Computed properties of Fe4Pt4Ni3Pd (P1)

Fe4Pt4Ni3Pd was modelled from FePtNi (Cm; itself made from Ni by substitution) by replacing 25% of the Ni by Pd in an ordered pattern.

How was it computed?
PBE: plane-wave DFT, gave the structure
r2SCAN: meta-GGA DFT, at the PBE geometry

Computing times, on virtual CPUs of a shared Intel Xeon (Granite Rapids) server
Method | k-points | One run
PBE | 8×7×5 | 3.6 min on 16 CPUs
r2SCAN | 8×7×5 | 7.1 min on 6 CPUs
One run is the wall time to compute the 12-atom cell from scratch, at fixed geometry with those k-points, plus any analysis of its bands, orbitals and charges, which differs between methods.

The density of states is a broadened average over interpolated bands, and can be 20% or more from the value at the Fermi level itself. Bulk Fe4Pt4Ni3Pd was computed with parallel spins. At its relaxed geometry under PBE, one antiparallel start ends about 60 meV per magnetic atom higher, and no other order was tried.

Where are the atoms?
The crystal is triclinic (P1). Its primitive cell in fractional coordinates:
a, b, c = 5.299, 5.301, 6.962 Å; α, β, γ = 81.53°, 110.14°, 118.53°
Fe 0.5171 0.9988 0.0082
Fe 0.005 0.487 0.0085
Fe 0.6501 0.6663 0.6517
Fe 0.1614 0.1761 0.6532
Pd 0.1593 0.6817 0.6793
Ni 0.6591 0.1795 0.6767
Ni 0.8374 0.8332 0.3372
Ni 0.3394 0.3297 0.342
Pt 0.5005 0.4944 0.9909
Pt 0.9952 0.9946 0.9806
Pt 0.3384 0.8312 0.3339
Pt 0.8371 0.3276 0.3378

What does the calculation predict?
Property | Method and value
Formation energy (eV/atom) | PBE gives −0.136
Spin moment per atom (μB) | PBE gives 1.29, r2SCAN gives 1.41
Volume per atom (Å³) | PBE gives 13.44
Density of states within 0.4 eV of E_F (states/eV per atom) | PBE gives 0.94, r2SCAN gives 0.74

It has no band gap in PBE, and the states at the Fermi level are mainly Fe d and Ni d. The force field EAM disagrees on the volume per atom, giving 12.43 Å³. The machine-learned potential SevenNet-l3i5 has no result, as it relaxes the crystal to another structure.

What is known of its stability?
Its PBE energy of mixing from FePtNi and FePtPd in the Cm structure is +5 meV/atom.